Relaxed structures: MgCu6Al

One point defect at a time was put into MgCu6Al: Al-on-Cu antisite (site 1 of 2); Cu vacancy (site 2 of 2); C interstitial. The perfect cell has 24 atoms. Its lattice was held, and the atoms relaxed.

A neutral Al-on-Cu antisite (site 1 of 2) in MgCu6Al (P-6m2), 24-atom cell, relaxed in r2SCAN:
24
Lattice="-5.2028 0 4.2452 2.6014 -4.5057 4.2452 2.6014 4.5057 4.2452" pbc="T T T"
Cu -2.616 -0.031 4.226
Mg 0.002 -0.001 4.245
Cu 1.306 2.218 4.238
Cu 1.339 -2.257 4.255
Cu -1.268 -2.24 4.252
Mg 2.556 4.429 4.261
Al -2.645 -1.489 6.3
Cu -2.615 2.975 6.348
Cu -1.282 -3.728 6.387
Cu 1.249 -3.716 6.384
Cu -0.011 -1.531 6.375
Al 2.569 -1.471 6.436
Cu -3.883 0.775 6.361
Cu -1.36 0.776 6.351
Cu 1.35 0.786 6.352
Cu 3.855 0.778 6.368
Cu 2.596 2.944 6.383
Al 0.008 2.999 6.368
Al -1.199 -2.311 8.49
Cu 1.32 -2.225 8.51
Cu -2.579 -0.031 8.481
Mg 0.044 0.078 8.475
Cu 2.609 0.052 8.515
Cu -1.342 2.221 8.466

A neutral Al-on-Cu antisite (site 1 of 2) in MgCu6Al (P-6m2), 24-atom cell, relaxed in PBEsol:
24
Lattice="-5.187 0 4.2331 2.5935 -4.4921 4.2331 2.5935 4.4921 4.2331" pbc="T T T"
Cu -1.264 -2.235 4.239
Cu 1.332 -2.249 4.241
Cu -2.607 -0.033 4.211
Mg 0.001 -0.001 4.233
Cu 1.303 2.212 4.227
Mg 2.549 4.416 4.249
Cu -1.275 2.274 4.255
Al -2.639 -1.483 6.279
Cu -3.871 0.773 6.345
Cu -1.357 0.772 6.334
Cu 1.345 0.783 6.334
Cu 3.845 0.775 6.35
Cu -2.608 2.966 6.332
Al 0.007 2.991 6.35
Cu -1.279 -3.717 6.367
Cu 1.246 -3.703 6.365
Cu -0.012 -1.526 6.354
Al 2.559 -1.465 6.421
Cu 2.588 2.936 6.365
Cu -1.34 2.212 8.441
Al -1.191 -2.307 8.466
Cu -2.573 -0.029 8.458
Mg 0.044 0.076 8.45
Cu 2.601 0.055 8.491

A neutral Cu vacancy (site 2 of 2) in MgCu6Al (P-6m2), 24-atom cell, relaxed in r2SCAN:
23
Lattice="-5.2028 0 4.2452 2.6014 -4.5057 4.2452 2.6014 4.5057 4.2452" pbc="T T T"
Cu 0.055 -1.469 2.187
Cu -1.316 0.684 2.176
Mg 2.572 -4.489 4.245
Cu -1.337 -2.232 4.245
Cu 1.274 -2.249 4.236
Cu -2.658 0.027 4.22
Cu 2.538 0.002 4.264
Cu 1.299 2.245 4.251
Mg -0.094 0.064 4.498
Cu 0.031 -1.749 6.345
Cu -2.573 2.923 6.343
Al -2.529 -1.455 6.376
Al 2.62 -1.513 6.368
Cu -3.818 0.767 6.393
Cu 1.53 0.847 6.39
Al -0.004 2.918 6.359
Mg -0.102 0.049 8.237
Cu -1.295 -2.247 8.485
Cu 1.268 -2.199 8.472
Cu 2.585 0.022 8.5
Cu -1.353 2.289 8.515
Cu 1.3 0.687 10.549
Cu -1.25 0.798 10.559

A neutral Cu vacancy (site 2 of 2) in MgCu6Al (P-6m2), 24-atom cell, relaxed in PBEsol:
23
Lattice="-5.187 0 4.2331 2.5935 -4.4921 4.2331 2.5935 4.4921 4.2331" pbc="T T T"
Cu 0.056 -1.465 2.179
Cu -1.312 0.679 2.168
Mg 2.566 -4.476 4.233
Cu -1.331 -2.227 4.233
Cu 1.27 -2.243 4.224
Cu -2.649 0.029 4.209
Cu 1.294 2.239 4.239
Cu 2.532 0.005 4.252
Mg -0.093 0.062 4.486
Cu 0.031 -1.746 6.328
Al 2.611 -1.507 6.35
Cu -2.567 2.914 6.324
Al -0.01 2.906 6.342
Al -2.522 -1.445 6.357
Cu -3.807 0.766 6.375
Cu 1.527 0.846 6.371
Mg -0.1 0.049 8.213
Cu 1.262 -2.195 8.447
Cu -1.292 -2.24 8.46
Cu 2.577 0.022 8.475
Cu -1.35 2.279 8.49
Cu 1.296 0.684 10.52
Cu -1.244 0.797 10.531

A neutral C interstitial in MgCu6Al (P-6m2), 24-atom cell, relaxed in r2SCAN:
25
Lattice="-5.2028 0 4.2452 2.6014 -4.5057 4.2452 2.6014 4.5057 4.2452" pbc="T T T"
Cu -1.31 0.753 2.173
Cu 1.34 0.788 2.19
Cu -2.586 0.039 4.209
Cu 1.238 -2.284 4.32
Mg -0.006 -0.011 4.271
Cu 2.601 0.014 4.276
Cu 1.317 2.236 4.26
Cu -1.3 2.254 4.268
Mg 2.61 4.427 4.332
Al -2.594 -1.32 6.202
Cu -1.194 -3.786 6.332
Cu 3.79 0.703 6.347
Cu -2.619 2.953 6.347
Cu 0.02 -1.571 6.358
Al 2.584 -1.514 6.421
Cu -1.343 0.805 6.369
Cu 1.32 0.766 6.367
Cu 2.607 2.934 6.373
Al 0.019 2.992 6.367
C -2.607 -2.898 7.313
Cu -1.324 2.242 8.436
Cu 1.31 2.252 8.441
Mg -0.004 0.002 8.461
Cu 2.583 -0.002 8.515
Cu -1.248 -2.267 8.561

A neutral C interstitial in MgCu6Al (P-6m2), 24-atom cell, relaxed in PBEsol:
25
Lattice="-5.187 0 4.2331 2.5935 -4.4921 4.2331 2.5935 4.4921 4.2331" pbc="T T T"
Cu -1.306 0.753 2.165
Cu 1.337 0.789 2.181
Cu -2.578 0.043 4.194
Cu 1.313 2.226 4.25
Cu 1.234 -2.279 4.304
Mg -0.004 -0.012 4.256
Cu 2.593 0.011 4.261
Cu -1.296 2.248 4.254
Mg 2.602 4.41 4.324
Al -2.587 -1.311 6.178
Cu -1.191 -3.772 6.317
Cu 0.018 -1.565 6.341
Cu 3.778 0.702 6.333
Cu -1.337 0.804 6.35
Cu 1.313 0.761 6.349
Cu -2.61 2.947 6.332
Al 0.019 2.985 6.35
Al 2.577 -1.51 6.4
Cu 2.6 2.921 6.359
C -2.599 -2.889 7.294
Mg -0.006 0.002 8.443
Cu -1.322 2.231 8.415
Cu 1.307 2.242 8.419
Cu -1.244 -2.261 8.532
Cu 2.576 -0.001 8.491
